Relaxed structures: CdS

Shear strain was applied to CdS between [0001] and [1-100]. The strain is the decrease of the right angle between them, in hundredths of a radian. Only the atoms relaxed in the strained cells.

CdS (P63mc), relaxed in WC (GPAW):
{"group": "P6_3mc", "cell": {"a": 4.12, "c": 6.705}, "sites": [["Cd", "2b", "1/3", "2/3", 0.9993], ["S", "2b", "1/3", "2/3", 0.3757]]}

CdS (P63mc), relaxed in vdW-DF-cx (SIESTA):
{"group": "P6_3mc", "cell": {"a": 4.15, "c": 6.77}, "sites": [["Cd", "2b", "1/3", "2/3", 0.9997], ["S", "2b", "1/3", "2/3", 0.3753]]}

CdS (P63mc), +0.75% shear strain between [0001] and [1-100], relaxed in r2SCAN (VASP):
{"group": "Cm", "cell": {"a": 7.219, "b": 4.168, "c": 6.774, "beta": 90.43}, "sites": [["Cd", "2a", 0.1671, 0.5, 0.9991], ["Cd", "2a", 0.3338, 0, 0.4991], ["S", "2a", 0.1663, 0.5, 0.3759], ["S", "2a", 0.3329, 0, 0.8759]]}

CdS (P63mc), +0.75% shear strain between [0001] and [1-100], relaxed in PBEsol (VASP):
{"group": "Cm", "cell": {"a": 7.153, "b": 4.13, "c": 6.721, "beta": 90.43}, "sites": [["Cd", "2a", 0.1671, 0.5, 0.9993], ["Cd", "2a", 0.3337, 0, 0.4993], ["S", "2a", 0.1663, 0.5, 0.3757], ["S", "2a", 0.3329, 0, 0.8757]]}

CdS (P63mc), +0.75% shear strain between [0001] and [1-100], relaxed in WC (GPAW):
{"group": "Cm", "cell": {"a": 7.137, "b": 4.12, "c": 6.704, "beta": 90.43}, "sites": [["Cd", "2a", 0.1671, 0.5, 0.9992], ["Cd", "2a", 0.3337, 0, 0.4992], ["S", "2a", 0.1663, 0.5, 0.3758], ["S", "2a", 0.3329, 0, 0.8758]]}

CdS (P63mc), +0.75% shear strain between [0001] and [1-100], relaxed in vdW-DF-cx (SIESTA):
{"group": "Cm", "cell": {"a": 7.189, "b": 4.151, "c": 6.77, "beta": 90.43}, "sites": [["Cd", "2a", 0.167, 0.5, 0.9997], ["Cd", "2a", 0.3339, 0, 0.4997], ["S", "2a", 0.1664, 0.5, 0.3753], ["S", "2a", 0.3328, 0, 0.8753]]}

CdS (P63mc), +1.5% shear strain between [0001] and [1-100], relaxed in r2SCAN (VASP):
{"group": "Cm", "cell": {"a": 7.219, "b": 4.168, "c": 6.774, "beta": 90.86}, "sites": [["Cd", "2a", 0.1674, 0.5, 0.9991], ["Cd", "2a", 0.3342, 0, 0.4991], ["S", "2a", 0.1659, 0.5, 0.3759], ["S", "2a", 0.3325, 0, 0.8759]]}

CdS (P63mc), +1.5% shear strain between [0001] and [1-100], relaxed in PBEsol (VASP):
{"group": "Cm", "cell": {"a": 7.153, "b": 4.13, "c": 6.721, "beta": 90.86}, "sites": [["Cd", "2a", 0.1675, 0.5, 0.9993], ["Cd", "2a", 0.3341, 0, 0.4993], ["S", "2a", 0.1659, 0.5, 0.3757], ["S", "2a", 0.3325, 0, 0.8757]]}

CdS (P63mc), +1.5% shear strain between [0001] and [1-100], relaxed in WC (GPAW):
{"group": "Cm", "cell": {"a": 7.137, "b": 4.12, "c": 6.705, "beta": 90.86}, "sites": [["Cd", "2a", 0.1674, 0.5, 0.9992], ["Cd", "2a", 0.3342, 0, 0.4993], ["S", "2a", 0.1659, 0.5, 0.3757], ["S", "2a", 0.3325, 0, 0.8758]]}

CdS (P63mc), +1.5% shear strain between [0001] and [1-100], relaxed in vdW-DF-cx (SIESTA):
{"group": "Cm", "cell": {"a": 7.189, "b": 4.151, "c": 6.77, "beta": 90.86}, "sites": [["Cd", "2a", 0.1673, 0.5, 0.9997], ["Cd", "2a", 0.3344, 0, 0.4997], ["S", "2a", 0.166, 0.5, 0.3753], ["S", "2a", 0.3323, 0, 0.8753]]}

CdS (P63mc), +2.25% shear strain between [0001] and [1-100], relaxed in r2SCAN (VASP):
{"group": "Cm", "cell": {"a": 7.219, "b": 4.168, "c": 6.774, "beta": 91.29}, "sites": [["Cd", "2a", 0.1678, 0.5, 0.9991], ["Cd", "2a", 0.3347, 0, 0.4991], ["S", "2a", 0.1656, 0.5, 0.3759], ["S", "2a", 0.332, 0, 0.8759]]}

CdS (P63mc), +2.25% shear strain between [0001] and [1-100], relaxed in WC (GPAW):
{"group": "Cm", "cell": {"a": 7.137, "b": 4.12, "c": 6.705, "beta": 91.29}, "sites": [["Cd", "2a", 0.1678, 0.5, 0.9993], ["Cd", "2a", 0.3346, 0, 0.4993], ["S", "2a", 0.1656, 0.5, 0.3757], ["S", "2a", 0.332, 0, 0.8757]]}

CdS (P63mc), +2.25% shear strain between [0001] and [1-100], relaxed in vdW-DF-cx (SIESTA):
{"group": "Cm", "cell": {"a": 7.189, "b": 4.151, "c": 6.77, "beta": 91.29}, "sites": [["Cd", "2a", 0.1677, 0.5, 0.9998], ["Cd", "2a", 0.3348, 0, 0.4997], ["S", "2a", 0.1657, 0.5, 0.3753], ["S", "2a", 0.3319, 0, 0.8753]]}
